Orthorhombic Sr2InSbS6 from first principles

This crystal was modelled from Sr2InVS6 (Pmm2; itself made from BaTiO3 by substitution) by replacing V by Sb.

The geometry is from PBEsol (420 eV cutoff) under symmetry constraints. Values from the machine-learned potential PET-OMat-S follow a separate relaxation.

Computing times, on virtual CPUs of a shared Intel Xeon (Granite Rapids) server
Method | k-points | One run
PBEsol | 8×4×5 | 60 s on 1 CPU
PET-OMat-S | n/a | under 1 s on 1 CPU
One run is the wall time to compute the 10-atom cell from scratch, at fixed geometry with those k-points, plus any analysis of its bands, orbitals and charges, which differs between methods.

The density of states is a broadened average over interpolated bands, and can be 20% or more from the value at the Fermi level itself. The formation energy's elemental references include the S8 molecule.

data_Sr2InSbS6
_symmetry_space_group_name_H-M 'Pmm2'
_symmetry_Int_Tables_number 25
_cell_length_a 4.666
_cell_length_b 8.587
_cell_length_c 6.452
_cell_angle_alpha 90
_cell_angle_beta 90
_cell_angle_gamma 90
loop_
_atom_site_label
_atom_site_fract_x
_atom_site_fract_y
_atom_site_fract_z
S1 0.5 0 0.7154
S2 0 0.2212 0.0609
S3 0 0 0.4471
S4 0.5 0.5 0.0421
S5 0 0.5 0.4994
Sb1 0 0 0.8374
Sr1 0.5 0.2555 0.369
In1 0 0.5 0.8787

Method | Formation energy (eV/atom) | Volume per atom (Å³) | Bulk modulus (GPa) | Density of states at E_F (states/eV per atom)
PBEsol | −0.947 | 25.86 | n/a | 0.04
PET-OMat-S | −0.904 | 27.25 | 39 | n/a

It has no band gap in PBEsol, and the states at the Fermi level are mainly S p.

At 0 K, PET-OMat-S finds no imaginary vibration in a supercell of 80 atoms.